Relaxed structures: Cd3ZnS4

Biaxial strain was applied to Cd3ZnS4 in the (001) plane. Positive strain is tensile. Indices refer to the conventional cell of the ordered crystal (Pm). The atoms and the rest of the lattice relaxed, so that the only stress is the imposed one.

Cd3ZnS4 (Pm), relaxed in PBEsol (VASP):
{"group": "Pm", "cell": {"a": 7.01, "b": 4.022, "c": 13.413, "beta": 99.68}, "sites": [["Cd", "1a", 0.0052, 0, 0.0077], ["Cd", "1a", 0.2459, 0, 0.7436], ["Cd", "1a", 0.497, 0, 0.4929], ["Cd", "1a", 0.7541, 0, 0.2552], ["Cd", "1b", 0.4975, 0.5, 0.0049], ["Cd", "1b", 0.7554, 0.5, 0.7491], ["S", "1a", 0.0821, 0, 0.1979], ["S", "1a", 0.3095, 0, 0.9336], ["S", "1a", 0.5631, 0, 0.6829], ["S", "1a", 0.8332, 0, 0.4456], ["S", "1b", 0.0584, 0.5, 0.6719], ["S", "1b", 0.2919, 0.5, 0.4297], ["S", "1b", 0.5454, 0.5, 0.1958], ["S", "1b", 0.8129, 0.5, 0.9397], ["Zn", "1b", 0.0016, 0.5, 0.4958], ["Zn", "1b", 0.2469, 0.5, 0.2535]]}

Cd3ZnS4 (Pm), -1% biaxial strain in the (001) plane, relaxed in PBEsol (VASP):
{"group": "Pm", "cell": {"a": 6.94, "b": 3.982, "c": 13.52, "beta": 99.5}, "sites": [["Cd", "1a", 0.0058, 0, 0.009], ["Cd", "1a", 0.246, 0, 0.7446], ["Cd", "1a", 0.4968, 0, 0.4941], ["Cd", "1a", 0.7543, 0, 0.2565], ["Cd", "1b", 0.4979, 0.5, 0.0059], ["Cd", "1b", 0.7565, 0.5, 0.7503], ["S", "1a", 0.0818, 0, 0.1972], ["S", "1a", 0.3091, 0, 0.9326], ["S", "1a", 0.563, 0, 0.682], ["S", "1a", 0.8326, 0, 0.4448], ["S", "1b", 0.0581, 0.5, 0.6705], ["S", "1b", 0.2913, 0.5, 0.4285], ["S", "1b", 0.5452, 0.5, 0.1948], ["S", "1b", 0.8129, 0.5, 0.9388], ["Zn", "1b", 0.0016, 0.5, 0.4962], ["Zn", "1b", 0.2472, 0.5, 0.2541]]}

Cd3ZnS4 (Pm), -0.5% biaxial strain in the (001) plane, relaxed in PBEsol (VASP):
{"group": "Pm", "cell": {"a": 6.975, "b": 4.002, "c": 13.467, "beta": 99.59}, "sites": [["Cd", "1a", 0.0055, 0, 0.0084], ["Cd", "1a", 0.246, 0, 0.7441], ["Cd", "1a", 0.4969, 0, 0.4935], ["Cd", "1a", 0.7542, 0, 0.2558], ["Cd", "1b", 0.4977, 0.5, 0.0054], ["Cd", "1b", 0.7559, 0.5, 0.7497], ["S", "1a", 0.0819, 0, 0.1976], ["S", "1a", 0.3094, 0, 0.9331], ["S", "1a", 0.5631, 0, 0.6825], ["S", "1a", 0.8329, 0, 0.4452], ["S", "1b", 0.0582, 0.5, 0.6712], ["S", "1b", 0.2916, 0.5, 0.4291], ["S", "1b", 0.5453, 0.5, 0.1953], ["S", "1b", 0.8129, 0.5, 0.9393], ["Zn", "1b", 0.0016, 0.5, 0.496], ["Zn", "1b", 0.247, 0.5, 0.2538]]}

Cd3ZnS4 (Pm), +0.5% biaxial strain in the (001) plane, relaxed in PBEsol (VASP):
{"group": "Pm", "cell": {"a": 7.045, "b": 4.042, "c": 13.36, "beta": 99.77}, "sites": [["Cd", "1a", 0.0049, 0, 0.0071], ["Cd", "1a", 0.2457, 0, 0.7431], ["Cd", "1a", 0.497, 0, 0.4924], ["Cd", "1a", 0.7541, 0, 0.2545], ["Cd", "1b", 0.4973, 0.5, 0.0043], ["Cd", "1b", 0.7548, 0.5, 0.7486], ["S", "1a", 0.0825, 0, 0.1983], ["S", "1a", 0.3097, 0, 0.9341], ["S", "1a", 0.563, 0, 0.6834], ["S", "1a", 0.8332, 0, 0.4459], ["S", "1b", 0.0583, 0.5, 0.6725], ["S", "1b", 0.292, 0.5, 0.4303], ["S", "1b", 0.5458, 0.5, 0.1963], ["S", "1b", 0.813, 0.5, 0.9402], ["Zn", "1b", 0.0013, 0.5, 0.4957], ["Zn", "1b", 0.2472, 0.5, 0.2533]]}

Cd3ZnS4 (Pm), +1% biaxial strain in the (001) plane, relaxed in PBEsol (VASP):
{"group": "Pm", "cell": {"a": 7.08, "b": 4.062, "c": 13.307, "beta": 99.86}, "sites": [["Cd", "1a", 0.0046, 0, 0.0065], ["Cd", "1a", 0.2457, 0, 0.7426], ["Cd", "1a", 0.497, 0, 0.4918], ["Cd", "1a", 0.7539, 0, 0.2539], ["Cd", "1b", 0.4972, 0.5, 0.0037], ["Cd", "1b", 0.7543, 0.5, 0.748], ["S", "1a", 0.0826, 0, 0.1987], ["S", "1a", 0.3099, 0, 0.9346], ["S", "1a", 0.5631, 0, 0.6839], ["S", "1a", 0.8334, 0, 0.4463], ["S", "1b", 0.0585, 0.5, 0.6732], ["S", "1b", 0.2923, 0.5, 0.4309], ["S", "1b", 0.5459, 0.5, 0.1967], ["S", "1b", 0.8131, 0.5, 0.9407], ["Zn", "1b", 0.0013, 0.5, 0.4955], ["Zn", "1b", 0.2471, 0.5, 0.2531]]}

Cd3ZnS4 (Pm), +1% biaxial strain in the (001) plane, other dimensions held, relaxed in PBEsol (VASP):
{"group": "Pm", "cell": {"a": 7.08, "b": 4.062, "c": 13.417, "beta": 99.77}, "sites": [["Cd", "1a", 0.0048, 0, 0.0069], ["Cd", "1a", 0.2458, 0, 0.7431], ["Cd", "1a", 0.497, 0, 0.4925], ["Cd", "1a", 0.7539, 0, 0.2546], ["Cd", "1b", 0.4974, 0.5, 0.0041], ["Cd", "1b", 0.7545, 0.5, 0.7484], ["S", "1a", 0.0822, 0, 0.1982], ["S", "1a", 0.3098, 0, 0.9342], ["S", "1a", 0.5629, 0, 0.6835], ["S", "1a", 0.8332, 0, 0.4459], ["S", "1b", 0.0584, 0.5, 0.6728], ["S", "1b", 0.2922, 0.5, 0.4303], ["S", "1b", 0.5458, 0.5, 0.1961], ["S", "1b", 0.8131, 0.5, 0.9402], ["Zn", "1b", 0.0017, 0.5, 0.4959], ["Zn", "1b", 0.2473, 0.5, 0.2533]]}
